Crystal record: Y6Al5InO18 (Cm)

This crystal was built from YInO3 (P63cm) by replacing 83.3% of the In by Al in an ordered pattern.

How was it computed?
We optimised the atoms and lattice with plane-wave r2SCAN in our DFT code, keeping the symmetry. We then ran the hybrid HSE06 (our DFT code) on the result. For comparison we relaxed it with PBEsol (our DFT code).

Computing times, on virtual CPUs of a shared Intel Xeon server
Method | k-points | One run
r2SCAN (our DFT code) | 4×4×2 | 2.8 min on 2 CPUs
PBEsol (our DFT code) | 4×4×2 | 3.9 min on 1 CPU
HSE06 (our DFT code) | 2×2×1 | 2.7 min on 1 CPU
DD-r2SCANH (VASP) | 2×2×1 | not given
One run is the wall time to compute the 30-atom cell from scratch, at fixed geometry with those k-points, plus any analysis of its bands, orbitals and charges, which differs between methods. One run of DD-r2SCANH (VASP) leaves out the run for its permittivity.

Where are the atoms?
Monoclinic, Cm (No. 8), with a = 5.983 Å, b = 10.365 Å, c = 11.631 Å, β = 90.3°
O 2a (0.964, 0, 0.2855), 2a (0.001, 0, 0.7828), 4b (0.018, 0.3156, 0.2477), 4b (0.500, 0.1666, 0.7501), 4b (0.349, 0.3475, 0.1033), 2a (0.691, 0, 0.6094), 4b (0.151, 0.1534, 0.6096), 2a (0.315, 0, 0.0920), 4b (0.318, 0.3191, 0.4238), 2a (0.644, 0, 0.9182), 4b (0.181, 0.1792, 0.9184), 2a (0.352, 0, 0.4373)
Y 2a (0.999, 0, 0.9856), 2a (0.990, 0, 0.4935), 4b (0.007, 0.3305, 0.0253), 4b (0.498, 0.1688, 0.5358)
Al 4b (0.333, 0.3327, 0.2639), 2a (0.665, 0, 0.7641), 4b (0.167, 0.1665, 0.7641)
In 2a (0.335, 0, 0.2650)

What does the calculation predict?
Property | r2SCAN | HSE06 | PBEsol
Band gap (eV) | 3.91 | 4.96 | 3.31
Formation energy (eV/atom) | −3.437 | n/a | −3.221
Volume per atom (Å³) | 12.02 | n/a | 11.93
Mean static permittivity | 11.8 | n/a | 12.2

In r2SCAN the gap is direct; the valence edge is mainly O p. The hybrid DD-r2SCANH in the program VASP disagrees on the band gap, giving 6.30 eV.

What is known of its stability?
At 0 K, r2SCAN finds no imaginary vibration at the zone centre.